Relaxed structures: V3Cr5

Biaxial strain was applied to V3Cr5 in the (110) plane. Positive strain is tensile. The atoms and the rest of the lattice relaxed, so that the only stress is the imposed one.

V3Cr5 (P4/mmm), relaxed in PBEsol (GPAW):
{"group": "P4/mmm", "cell": {"a": 2.861, "c": 11.508}, "sites": [["Cr", "1b", 0, 0, 0.5], ["Cr", "2g", 0, 0, 0.2457], ["Cr", "2h", 0.5, 0.5, 0.1276], ["V", "1a", 0, 0, 0], ["V", "2h", 0.5, 0.5, 0.3752]]}

V3Cr5 (P4/mmm), -1% biaxial strain in the (110) plane, relaxed in r2SCAN (VASP):
{"group": "Cmmm", "cell": {"a": 4.016, "b": 4.098, "c": 11.448}, "sites": [["Cr", "2d", 0, 0, 0.5], ["Cr", "4k", 0, 0, 0.2451], ["Cr", "4l", 0, 0.5, 0.1282], ["V", "2a", 0, 0, 0], ["V", "4l", 0, 0.5, 0.3754]]}

V3Cr5 (P4/mmm), -1% biaxial strain in the (110) plane, relaxed in PBEsol (GPAW):
{"group": "Cmmm", "cell": {"a": 4.006, "b": 4.085, "c": 11.393}, "sites": [["Cr", "2d", 0, 0, 0.5], ["Cr", "4k", 0, 0, 0.246], ["Cr", "4l", 0, 0.5, 0.1275], ["V", "2a", 0, 0, 0], ["V", "4l", 0, 0.5, 0.3752]]}

V3Cr5 (P4/mmm), +1% biaxial strain in the (110) plane, relaxed in r2SCAN (VASP):
{"group": "Cmmm", "cell": {"a": 4.017, "b": 4.097, "c": 11.68}, "sites": [["Cr", "2d", 0, 0, 0.5], ["Cr", "4k", 0, 0, 0.2446], ["Cr", "4l", 0, 0.5, 0.1286], ["V", "2a", 0, 0, 0], ["V", "4l", 0, 0.5, 0.3755]]}

V3Cr5 (P4/mmm), +1% biaxial strain in the (110) plane, relaxed in PBEsol (GPAW):
{"group": "Cmmm", "cell": {"a": 4.008, "b": 4.087, "c": 11.623}, "sites": [["Cr", "2d", 0, 0, 0.5], ["Cr", "4k", 0, 0, 0.2455], ["Cr", "4l", 0, 0.5, 0.1278], ["V", "2a", 0, 0, 0], ["V", "4l", 0, 0.5, 0.3753]]}

V3Cr5 (P4/mmm), +2% biaxial strain in the (110) plane, relaxed in r2SCAN (VASP):
{"group": "Cmmm", "cell": {"a": 3.973, "b": 4.137, "c": 11.795}, "sites": [["Cr", "2d", 0, 0, 0.5], ["Cr", "4k", 0, 0, 0.2444], ["Cr", "4l", 0, 0.5, 0.1288], ["V", "2a", 0, 0, 0], ["V", "4l", 0, 0.5, 0.3755]]}

V3Cr5 (P4/mmm), +2% biaxial strain in the (110) plane, relaxed in PBEsol (GPAW):
{"group": "Cmmm", "cell": {"a": 3.968, "b": 4.127, "c": 11.738}, "sites": [["Cr", "2d", 0, 0, 0.5], ["Cr", "4k", 0, 0, 0.2454], ["Cr", "4l", 0, 0.5, 0.128], ["V", "2a", 0, 0, 0], ["V", "4l", 0, 0.5, 0.3753]]}

V3Cr5 (P4/mmm), +2% biaxial strain in the (110) plane, other dimensions held, relaxed in r2SCAN (VASP):
{"group": "Cmmm", "cell": {"a": 4.056, "b": 4.137, "c": 11.795}, "sites": [["Cr", "2d", 0, 0, 0.5], ["Cr", "4k", 0, 0, 0.2443], ["Cr", "4l", 0, 0.5, 0.1288], ["V", "2a", 0, 0, 0], ["V", "4l", 0, 0.5, 0.3756]]}

V3Cr5 (P4/mmm), +2% biaxial strain in the (110) plane, other dimensions held, relaxed in PBEsol (GPAW):
{"group": "Cmmm", "cell": {"a": 4.046, "b": 4.127, "c": 11.738}, "sites": [["Cr", "2d", 0, 0, 0.5], ["Cr", "4k", 0, 0, 0.2453], ["Cr", "4l", 0, 0.5, 0.1279], ["V", "2a", 0, 0, 0], ["V", "4l", 0, 0.5, 0.3753]]}
